NbMo (C2/m)

This crystal was modelled from TaMo (C2/m) by replacing Ta by Nb.

r2SCAN: meta-GGA DFT (our DFT code), gave the structure
PBEsol: plane-wave DFT (our DFT code), relaxed for itself

Computing times, on virtual CPUs of a shared AMD EPYC server
Method | k-points | One run
r2SCAN (our DFT code) | 10×10×9 | 1.9 min on 1 CPU
PBEsol (our DFT code) | 10×10×9 | 62 s on 1 CPU
TASK (VASP) | 10×10×9 | not given
r2SCAN+SOC (our DFT code) | 10×10×9 | 5.9 min on 8 CPUs
HSE06 (our DFT code) | 8×8×7 | 3.2 min on 6 CPUs
One run is the wall time to compute the 6-atom cell from scratch, at fixed geometry with those k-points, plus any analysis of its bands, orbitals and charges, which differs between methods.

The plasma energy is the unscreened one, from the bands' slopes on the Fermi surface, which was sampled on a fine grid of its own, and not on the k-mesh. It is not the plasmon's energy, which is shifted by transitions between bands. Among metals that have been measured, Drude fits to optical data mostly come within 10% of such values for simple and noble metals. They are up to about 40% lower for transition metals and their compounds, and lower still for strongly correlated ones. The mean over directions is a root mean square. The resistivity is only the part that phonons cause in a perfect, ordered crystal, by the Boltzmann equation with harmonic phonons and no thermal expansion. In tests, half of 74 compounds measured 1.1 to 2 times r2SCAN's value, or 1.2 to 2.1 times PBEsol's, in part from their defects. A quarter measured more, carbides often several times as much, and a few about a third less than was computed. The mean over directions is the inverse of the mean conductivity, and is near a polycrystal's value.

The crystal is monoclinic (C2/m). Its primitive cell in extended XYZ format, in Å:
6
Lattice="4.8455 -2.2733 -0.0068 4.8455 2.2733 -0.0068 -3.1449 0 4.5551" pbc="T T T"
Mo -1.572 0 2.278
Mo 0.051 0 4.526
Mo 6.495 0 0.015
Nb 0 0 0
Nb 1.699 0 2.306
Nb 4.847 0 2.235

Method | Formation energy (eV/atom) | Volume per atom (Å³) | Resistivity from phonons at 300 K (mean over directions), in μΩ cm | Drude plasma energy (mean over directions), in eV
r2SCAN | −0.110 | 16.71 | 6.60 | 7.21
PBEsol | −0.106 | 16.31 | 5.83 | 7.45

It has no band gap in r2SCAN, and the states at the Fermi level are mainly Nb d and Mo d. It has none in HSE06 either.

A sample of this composition has been made, with a cell that fits Im-3m (Goud, 2023).

At 0 K, r2SCAN finds no imaginary vibration in a supercell of 108 atoms.